Relaxed structures: Ga4PSb3

In Ga4PSb3, every Ga atom was replaced by B, Al or In. Each began in the structure of Ga4PSb3, and the atoms and the lattice relaxed within its symmetry.

Ga4PSb3 (R3m), relaxed in HSE06 (our DFT code):
{"group": "R3m", "cell": {"a": 4.228, "c": 41.439}, "sites": [["Ga", "3a", 0, 0, 0.005], ["Ga", "3a", 0, 0, 0.2517], ["Ga", "3a", 0, 0, 0.4986], ["Ga", "3a", 0, 0, 0.7452], ["P", "3a", 0, 0, 0.0622], ["Sb", "3a", 0, 0, 0.3155], ["Sb", "3a", 0, 0, 0.5625], ["Sb", "3a", 0, 0, 0.8094]]}

Ga4PSb3 (R3m), relaxed in LDA (CP2K):
{"group": "R3m", "cell": {"a": 4.175, "c": 40.904}, "sites": [["Ga", "3a", 0, 0, 0.255], ["Ga", "3a", 0, 0, 0.5015], ["Ga", "3a", 0, 0, 0.7482], ["Ga", "3a", 0, 0, 0.9949], ["P", "3a", 0, 0, 0.9377], ["Sb", "3a", 0, 0, 0.1907], ["Sb", "3a", 0, 0, 0.4376], ["Sb", "3a", 0, 0, 0.6844]]}

B4PSb3 (R3m), relaxed in r2SCAN (our DFT code):
{"group": "R3m", "cell": {"a": 3.599, "c": 35.245}, "sites": [["B", "3a", 0, 0, 0.2554], ["B", "3a", 0, 0, 0.5014], ["B", "3a", 0, 0, 0.748], ["B", "3a", 0, 0, 0.9943], ["P", "3a", 0, 0, 0.9392], ["Sb", "3a", 0, 0, 0.1905], ["Sb", "3a", 0, 0, 0.4372], ["Sb", "3a", 0, 0, 0.6839]]}

B4PSb3 (R3m), relaxed in PBEsol (our DFT code):
{"group": "R3m", "cell": {"a": 3.579, "c": 35.085}, "sites": [["B", "3a", 0, 0, 0.2555], ["B", "3a", 0, 0, 0.5014], ["B", "3a", 0, 0, 0.748], ["B", "3a", 0, 0, 0.9942], ["P", "3a", 0, 0, 0.9391], ["Sb", "3a", 0, 0, 0.1906], ["Sb", "3a", 0, 0, 0.4372], ["Sb", "3a", 0, 0, 0.6839]]}

B4PSb3 (R3m), relaxed in HSE06 (our DFT code):
{"group": "R3m", "cell": {"a": 3.583, "c": 35.105}, "sites": [["B", "3a", 0, 0, 0.0056], ["B", "3a", 0, 0, 0.252], ["B", "3a", 0, 0, 0.4986], ["B", "3a", 0, 0, 0.7446], ["P", "3a", 0, 0, 0.0608], ["Sb", "3a", 0, 0, 0.316], ["Sb", "3a", 0, 0, 0.5628], ["Sb", "3a", 0, 0, 0.8095]]}

B4PSb3 (R3m), relaxed in LDA (CP2K):
{"group": "R3m", "cell": {"a": 3.558, "c": 34.84}, "sites": [["B", "3a", 0, 0, 0.0057], ["B", "3a", 0, 0, 0.252], ["B", "3a", 0, 0, 0.4986], ["B", "3a", 0, 0, 0.7446], ["P", "3a", 0, 0, 0.0609], ["Sb", "3a", 0, 0, 0.3161], ["Sb", "3a", 0, 0, 0.5628], ["Sb", "3a", 0, 0, 0.8094]]}

Al4PSb3 (R3m), relaxed in HSE06 (our DFT code):
{"group": "R3m", "cell": {"a": 4.238, "c": 41.637}, "sites": [["Al", "3a", 0, 0, 0.0055], ["Al", "3a", 0, 0, 0.2518], ["Al", "3a", 0, 0, 0.4984], ["Al", "3a", 0, 0, 0.7448], ["P", "3a", 0, 0, 0.0626], ["Sb", "3a", 0, 0, 0.3157], ["Sb", "3a", 0, 0, 0.5623], ["Sb", "3a", 0, 0, 0.8088]]}

In4PSb3 (R3m), relaxed in HSE06 (our DFT code):
{"group": "R3m", "cell": {"a": 4.517, "c": 44.323}, "sites": [["In", "3a", 0, 0, 0.0049], ["In", "3a", 0, 0, 0.2517], ["In", "3a", 0, 0, 0.4986], ["In", "3a", 0, 0, 0.7452], ["P", "3a", 0, 0, 0.0627], ["Sb", "3a", 0, 0, 0.3153], ["Sb", "3a", 0, 0, 0.5623], ["Sb", "3a", 0, 0, 0.8093]]}

In4PSb3 (R3m), relaxed in LDA (CP2K):
{"group": "R3m", "cell": {"a": 4.462, "c": 43.765}, "sites": [["In", "3a", 0, 0, 0.2549], ["In", "3a", 0, 0, 0.5015], ["In", "3a", 0, 0, 0.7482], ["In", "3a", 0, 0, 0.9951], ["P", "3a", 0, 0, 0.9371], ["Sb", "3a", 0, 0, 0.1908], ["Sb", "3a", 0, 0, 0.4377], ["Sb", "3a", 0, 0, 0.6846]]}

In4PSb3 (R3m), held on the lattice of Ga4PSb3, relaxed in r2SCAN (our DFT code):
{"group": "R3m", "cell": {"a": 4.224, "c": 41.384}, "sites": [["In", "3a", 0, 0, 0.256], ["In", "3a", 0, 0, 0.5017], ["In", "3a", 0, 0, 0.748], ["In", "3a", 0, 0, 0.9942], ["P", "3a", 0, 0, 0.9356], ["Sb", "3a", 0, 0, 0.1918], ["Sb", "3a", 0, 0, 0.4381], ["Sb", "3a", 0, 0, 0.6845]]}

In4PSb3 (R3m), held on the lattice of Ga4PSb3, relaxed in PBEsol (our DFT code):
{"group": "R3m", "cell": {"a": 4.208, "c": 41.251}, "sites": [["In", "3a", 0, 0, 0.0061], ["In", "3a", 0, 0, 0.2521], ["In", "3a", 0, 0, 0.4982], ["In", "3a", 0, 0, 0.7437], ["P", "3a", 0, 0, 0.0647], ["Sb", "3a", 0, 0, 0.3156], ["Sb", "3a", 0, 0, 0.5618], ["Sb", "3a", 0, 0, 0.8079]]}

In4PSb3 (R3m), held on the lattice of Ga4PSb3, relaxed in HSE06 (our DFT code):
{"group": "R3m", "cell": {"a": 4.228, "c": 41.439}, "sites": [["In", "3a", 0, 0, 0.0057], ["In", "3a", 0, 0, 0.2519], ["In", "3a", 0, 0, 0.4984], ["In", "3a", 0, 0, 0.7442], ["P", "3a", 0, 0, 0.0642], ["Sb", "3a", 0, 0, 0.3154], ["Sb", "3a", 0, 0, 0.5619], ["Sb", "3a", 0, 0, 0.8083]]}

In4PSb3 (R3m), held on the lattice of Ga4PSb3, relaxed in LDA (CP2K):
{"group": "R3m", "cell": {"a": 4.175, "c": 40.906}, "sites": [["In", "3a", 0, 0, 0.0059], ["In", "3a", 0, 0, 0.252], ["In", "3a", 0, 0, 0.4982], ["In", "3a", 0, 0, 0.7438], ["P", "3a", 0, 0, 0.0646], ["Sb", "3a", 0, 0, 0.3156], ["Sb", "3a", 0, 0, 0.5618], ["Sb", "3a", 0, 0, 0.808]]}
